Relaxed structures: VSnS2Se2

In a sheet of VSnS2Se2, every V atom was replaced by Ti, Nb or Ta. Each began in the structure of VSnS2Se2, and the atoms and the in-plane lattice relaxed within its symmetry.

A sheet of VSnS2Se2, spin-polarized, relaxed in LDA (Quantum ESPRESSO):
6
Lattice="6.3928 0 0 0 3.3664 0 0 0 16.009" pbc="T T F"
S 1.79 0 6.522
Se 5.483 1.683 6.502
Sn 3.17 1.683 7.804
V 0.051 0 8.141
S 1.014 1.683 9.366
Se 4.473 0 9.491

A sheet of TiSnS2Se2, relaxed in LDA (Quantum ESPRESSO):
6
Lattice="6.3479 0 0 0 3.4839 0 0 0 16.0671" pbc="T T F"
Se 5.422 1.742 6.475
S 1.9 0 6.561
Sn 3.192 1.742 7.873
Ti 0.074 0 8.153
S 0.986 1.742 9.434
Se 4.295 0 9.547

A sheet of NbSnS2Se2, unstable to distortion according to a learned potential, relaxed in LDA (Quantum ESPRESSO):
6
Lattice="6.516 0 0 0 3.5469 0 0 0 16.114" pbc="T T F"
Se 5.611 1.773 6.538
S 1.896 0 6.584
Sn 3.257 1.773 7.772
Nb 0.005 0 8.286
Se 4.401 0 9.542
S 1.121 1.773 9.459

A sheet of TaSnS2Se2, relaxed in LDA (Quantum ESPRESSO):
6
Lattice="6.5264 0 0 0 3.5256 0 0 0 16.114" pbc="T T F"
Se 5.523 1.763 6.48
S 1.972 0 6.61
Sn 3.259 1.763 7.971
Ta 0.029 0 8.09
S 1.029 1.763 9.434
Se 4.505 0 9.595

A sheet of NbSnS2Se2, held on the lattice of VSnS2Se2, relaxed in LDA (Quantum ESPRESSO):
6
Lattice="6.3937 0 0 0 3.357 0 0 0 16.009" pbc="T T F"
Se 5.42 1.678 6.386
S 1.903 0 6.472
Sn 3.187 1.678 7.834
Nb 0.022 0 8.105
S 1.086 1.678 9.462
Se 4.366 0 9.565
